Relaxed structures: TaNbC2

One point defect at a time was put into TaNbC2: C vacancy; Nb vacancy; Ta-on-Nb antisite. The perfect cell has 28 atoms. Its lattice was held, and the atoms relaxed.

A neutral C vacancy in TaNbC2 (R-3m), 28-atom cell, relaxed in r2SCAN:
{"group": "R3", "cell": {"a": 8.363, "c": 15.51}, "sites": [["C", "3a", 0, 0, 0.9627], ["C", "9b", 0.0472, 0.8095, 0.6289], ["C", "9b", 0.0506, 0.8104, 0.1325], ["C", "9b", 0.1427, 0.4287, 0.9634], ["C", "9b", 0.143, 0.4264, 0.4658], ["Nb", "3a", 0, 0, 0.7149], ["Nb", "9b", 0.0474, 0.7987, 0.377], ["Nb", "9b", 0.1418, 0.4292, 0.7161], ["Ta", "3a", 0, 0, 0.2143], ["Ta", "9b", 0.0458, 0.8086, 0.8789], ["Ta", "9b", 0.1322, 0.4192, 0.2183]]}

A neutral Nb vacancy in TaNbC2 (R-3m), 28-atom cell, relaxed in r2SCAN:
{"group": "R-3", "cell": {"a": 8.363, "c": 15.51}, "sites": [["C", "6c", 0, 0, 0.2488], ["C", "18f", 0.0474, 0.8095, 0.4184], ["C", "18f", 0.0504, 0.8058, 0.9149], ["Nb", "18f", 0.0527, 0.8066, 0.6685], ["Ta", "3b", 0, 0, 0.5], ["Ta", "18f", 0.0527, 0.8205, 0.1614]]}

A neutral Ta-on-Nb antisite in TaNbC2 (R-3m), 28-atom cell, relaxed in r2SCAN:
{"group": "R-3", "cell": {"a": 8.363, "c": 15.51}, "sites": [["C", "6c", 0, 0, 0.2477], ["C", "18f", 0.0474, 0.8115, 0.9158], ["C", "18f", 0.0474, 0.8087, 0.4184], ["Nb", "18f", 0.046, 0.8107, 0.6659], ["Ta", "3a", 0, 0, 0], ["Ta", "3b", 0, 0, 0.5], ["Ta", "18f", 0.0471, 0.8072, 0.1674]]}
